Relaxed structures: SiP

In SiP, a fraction x of the Si atoms was replaced by Sn. Every composition used one cell of 12 atoms with 6 of these sites, and the atoms and the lattice relaxed.

SnSi2P3 (P1), relaxed in r2SCAN+D3(BJ):
12
Lattice="-5.4559 3.1503 0.0042 5.4564 3.151 0.0017 -1.8172 -1.0574 -7.7997" pbc="T T T"
Si 0.001 2.094 -7.693
Sn -1.816 5.241 -7.68
Si -3.633 2.09 -7.527
P 0.137 0.111 -6.603
P -1.779 2.965 -6.589
P 1.65 3.195 -6.598
P -1.86 0.869 -3.398
P 1.686 1.175 -3.398
P 0.172 4.26 -3.4
Si 0.001 -0.001 -2.47
Sn -1.816 3.15 -2.314
Si 1.815 3.152 -2.296

SnSiP2 (Cm), relaxed in rVV10 (doubtful: it relaxed to a cell whose proportions differ from the given one's by over 8%):
{"group": "Cm", "cell": {"a": 6.522, "b": 11.295, "c": 8.174, "beta": 105.38}, "sites": [["P", "2a", 0.161, 0, 0.5542], ["P", "2a", 0.412, 0, 0.1711], ["P", "4b", 0.1975, 0.3209, 0.5548], ["P", "4b", 0.3783, 0.3442, 0.1694], ["Si", "2a", 0.1806, 0.5, 0.0437], ["Si", "4b", 0.0597, 0.1665, 0.6779], ["Sn", "2a", 0.0681, 0.5, 0.7043], ["Sn", "4b", 0.1715, 0.1663, 0.0151]]}

SnSiP2 (Cm), relaxed in r2SCAN+rVV10:
{"group": "Cm", "cell": {"a": 6.418, "b": 11.116, "c": 8.222, "beta": 105.05}, "sites": [["P", "2a", 0.1647, 0, 0.5613], ["P", "2a", 0.4087, 0, 0.1637], ["P", "4b", 0.1989, 0.3217, 0.562], ["P", "4b", 0.3766, 0.3437, 0.1622], ["Si", "2a", 0.1789, 0.5, 0.0381], ["Si", "4b", 0.0612, 0.1664, 0.6827], ["Sn", "2a", 0.0691, 0.5, 0.7074], ["Sn", "4b", 0.1705, 0.1664, 0.0118]]}

Sn5SiP6 (Cm), relaxed in r2SCAN+D3(BJ):
{"group": "Cm", "cell": {"a": 6.663, "b": 11.537, "c": 8.258, "beta": 105.56}, "sites": [["P", "2a", 0.2656, 0, 0.8246], ["P", "2a", 0.4539, 0, 0.4506], ["P", "4b", 0.2796, 0.3381, 0.8232], ["P", "4b", 0.4981, 0.3477, 0.4516], ["Si", "2a", 0.1062, 0, 0.3212], ["Sn", "2a", 0.4959, 0.5, 0.9883], ["Sn", "4b", 0.1059, 0.3332, 0.3175], ["Sn", "4b", 0.4877, 0.1668, 0.9615]]}
